Crystal record: Y2RuAuGa4 (Amm2)

Y2RuAuGa4 was modelled from Y2RuPtGa4 (Amm2) by replacing Pt by Au.

Method
r2SCAN: meta-GGA DFT (our DFT code), gave the structure
HSE06: hybrid DFT (our DFT code), relaxed for itself

Computing times, on virtual CPUs of a shared AMD EPYC server
Method | k-points | One run
r2SCAN (our DFT code) | 6×9×9 | 2.2 min on 1 CPU
r2SCAN (VASP) | 6×9×9 | not given
r2SCAN (our DFT code, second run) | 6×9×9 | 78 s on 1 CPU
HSE06 (our DFT code) | 5×7×7 | 1.8 min on 6 CPUs
HSE03+SOC (our DFT code) | 5×7×7 | 4.3 min on 16 CPUs
PBEsol+DMFT (w2dynamics) | 8×8×6 | not given
One run is the wall time to compute the 8-atom cell from scratch, at fixed geometry with those k-points, plus any analysis of its bands, orbitals and charges, which differs between methods. DMFT's k-points and times are for primitive cells, which can have fewer atoms, and one run covers its bands and all the iterations of its loop.

HSE06 tends to make a metal's bands too wide and its moments too large, so a GGA is often nearer to measurement.

Structure
{"space_group": "Amm2 (No. 38)", "abc_angstrom": [6.733, 4.339, 10.227], "angles": [90, 90, 90], "sites": [["Ga", "4c", 0.1903, 0, 0.7082], ["Ga", "4c", 0.2985, 0, 0.4449], ["Y", "2a", 0, 0, 0.9973], ["Y", "2b", 0.5, 0, 0.1625], ["Ru", "2a", 0, 0, 0.2831], ["Au", "2b", 0.5, 0, 0.8723]]}

Properties
Formation energy (eV/atom): r2SCAN gives −0.678, HSE06 gives −0.706
Volume per atom (Å³): r2SCAN gives 18.67, HSE06 gives 18.77

It has no band gap in r2SCAN. It has none in HSE06 or HSE03+SOC either. Dynamical mean-field theory (PBEsol+DMFT in w2dynamics; U = 4.7 eV and J = 0.62 eV on Ru d) describes the paramagnet at 600 K. Such results depend on U and J. The paramagnet is a Fermi liquid. It has a mass enhancement of 1.1 and no large unscreened d moment.

Stability
At 0 K, PBEsol in our DFT code finds no imaginary vibration in a supercell of 144 atoms.